Relaxed structures: Sc5Cl8

Sheets with different numbers of (100) layers were taken from layered Sc5Cl8, stacked as in the bulk. Each sheet stands free in vacuum, and its atoms and in-plane lattice relaxed.

Sc5Cl8 (C2/m), relaxed in PBE+D3(BJ) (VASP):
{"group": "C2/m", "cell": {"a": 18.246, "b": 3.528, "c": 12.949, "beta": 133.85}, "sites": [["Cl", "4i", 0.0284, 0.5, 0.8921], ["Cl", "4i", 0.1187, 0, 0.4196], ["Cl", "4i", 0.1468, 0, 0.8204], ["Cl", "4i", 0.1914, 0, 0.226], ["Sc", "2a", 0, 0, 0], ["Sc", "4i", 0.0093, 0.5, 0.6325], ["Sc", "4i", 0.1655, 0, 0.6494]]}

A sheet of Sc5Cl8 (C2/m), 1 layer, relaxed in PBE+D3(BJ) (VASP):
13
Lattice="12.8222 0 0 0 3.498 0 0 0 18.2594" pbc="T T F"
Cl 5.251 1.749 6.375
Cl 8.543 1.749 7.042
Cl 12.135 1.749 7.487
Sc 6.708 0 7.651
Cl 2.386 0 8.1
Sc 4.226 1.749 8.694
Sc 0 0 9.13
Sc 8.596 1.749 9.565
Cl 10.436 0 10.16
Sc 6.115 0 10.609
Cl 0.687 1.749 10.773
Cl 4.279 1.749 11.218
Cl 7.571 1.749 11.884

A sheet of Sc5Cl8 (C2/m), 2 layers, relaxed in PBE+D3(BJ) (VASP):
26
Lattice="13.0284 0 0 0 3.5097 0 0 0 25.5127" pbc="T T F"
Cl 5.199 1.755 6.753
Cl 8.502 1.755 7.254
Cl 12.482 1.755 7.687
Sc 6.698 0 7.974
Cl 2.439 0 8.644
Sc 4.291 1.755 9.108
Sc 12.995 0 9.384
Sc 8.653 1.755 9.761
Cl 10.521 0 10.115
Sc 6.228 0 11.017
Cl 0.499 1.755 11.112
Cl 4.385 1.755 11.603
Cl 7.816 1.755 12.104
Cl 11.457 0 13.409
Cl 1.859 0 13.91
Cl 5.745 0 14.401
Sc 0.016 1.755 14.495
Cl 8.751 1.755 15.397
Sc 10.619 0 15.752
Sc 6.278 1.755 16.128
Sc 1.953 0 16.404
Cl 3.805 1.755 16.869
Sc 12.574 1.755 17.539
Cl 6.79 0 17.826
Cl 10.77 0 18.258
Cl 1.045 0 18.76
